Crystal record: Rb2LaLuTe4 (P2/m)

Rb2LaLuTe4 was built from Rb2LaYTe4 (P2/m) by replacing Y by Lu.

Method
Structure relaxed by r2SCAN in the program VASP. Also run on that structure: the hybrid HSE06 (VASP). Relaxed separately: PBEsol (VASP) and the machine-learned potential SevenNet-0.

Computing times, on virtual CPUs of a shared AMD EPYC server
Method | k-points | One run
r2SCAN (VASP) | 4×6×3 | 3.8 min on 6 CPUs
PBEsol (VASP) | 4×6×3 | 3.3 min on 2 CPUs
MS1 (VASP) | 4×6×3 | 2.6 min on 8 CPUs
HSE06 (VASP) | 2×4×2 | 5.2 min on 16 CPUs
HSEsol (VASP) | 2×4×2 | 5.3 min on 16 CPUs
SevenNet-0 | n/a | under 1 s on 1 CPU
One run is the wall time to compute the 8-atom cell from scratch, at fixed geometry with those k-points, plus any analysis of its bands, orbitals and charges, which differs between methods. Semilocal runs correct the energies, forces and stresses of HSE06 (VASP) and HSEsol (VASP) for a coarse k-mesh, and a single run's time leaves them out.

Spin-orbit coupling is left out of the properties listed below, though the crystal holds Te. The HSE06 k-mesh is coarse, which can put its gap about 0.05 eV off.

Properties
Property | r2SCAN | HSE06 | PBEsol | SevenNet-0
Band gap (eV) | 1.81 | 2.11 | 1.29 | n/a
Formation energy (eV/atom) | −1.662 | n/a | −1.363 | −1.441
Volume per atom (Å³) | 38.93 | n/a | 37.28 | 39.38
Bulk modulus (GPa) | 28 | n/a | 29 | 22
Harmonic-mean hole mass (m_e) | 0.43 | 0.39 | 0.37 | n/a
Shear modulus (GPa) | 17 | n/a | 16 | 10
Debye temperature from elasticity (K) | 174 | n/a | 171 | 137

In r2SCAN the gap is nearly direct; the valence edge is mainly Te p; the conduction edge is mainly La d and Lu d. WC in the program GPAW has no result, as it didn't converge within the allowed steps.

Stability
At 0 K, SevenNet-0 finds no imaginary vibration in a supercell of 64 atoms.

Structure
The crystal is monoclinic (P2/m). Its primitive cell in fractional coordinates:
a, b, c = 7.971, 4.594, 8.907 Å; α, β, γ = 90°, 107.29°, 90°
Rb 0 0 0
Rb 0.5 0.5 0
Lu 0.5 0 0.5
Te 0.2493 0 0.7048
Te 0.7507 0 0.2952
Te 0.2805 0.5 0.3014
Te 0.7195 0.5 0.6986
La 0 0.5 0.5

Rb has 6 Te at 3.61 to 3.74 Å; La has 6 Te at 3.22 to 3.24 Å; Lu has 6 Te at 3.08 to 3.10 Å.